Relaxed structures: V13Ni3

One point defect at a time was put into V13Ni3: Ni vacancy (site 1 of 3); Ni vacancy (site 2 of 3). The perfect cell has 32 atoms. Its lattice was held, and the atoms relaxed.

A neutral Ni vacancy (site 1 of 3) in V13Ni3 (P4/mmm), 32-atom cell, relaxed in PBEsol (Quantum ESPRESSO):
{"group": "I4/mmm", "cell": {"a": 8.179, "c": 11.83}, "sites": [["Ni", "2b", 0, 0, 0.5], ["Ni", "4c", 0, 0.5, 0], ["Ni", "4d", 0, 0.5, 0.25], ["V", "4e", 0, 0, 0.255], ["V", "8f", 0.25, 0.25, 0.25], ["V", "8h", 0.2455, 0.2455, 0.5], ["V", "16n", 0, 0.2377, 0.1195], ["V", "16n", 0, 0.2537, 0.3736]]}

A neutral Ni vacancy (site 2 of 3) in V13Ni3 (P4/mmm), 32-atom cell, relaxed in PBEsol (Quantum ESPRESSO):
{"group": "I4/mmm", "cell": {"a": 8.179, "c": 11.83}, "sites": [["Ni", "2a", 0, 0, 0], ["Ni", "4d", 0, 0.5, 0.25], ["Ni", "4e", 0, 0, 0.2403], ["V", "4c", 0, 0.5, 0], ["V", "8f", 0.25, 0.25, 0.25], ["V", "8h", 0.2455, 0.2455, 0], ["V", "16n", 0, 0.2381, 0.3808], ["V", "16n", 0, 0.256, 0.1276]]}
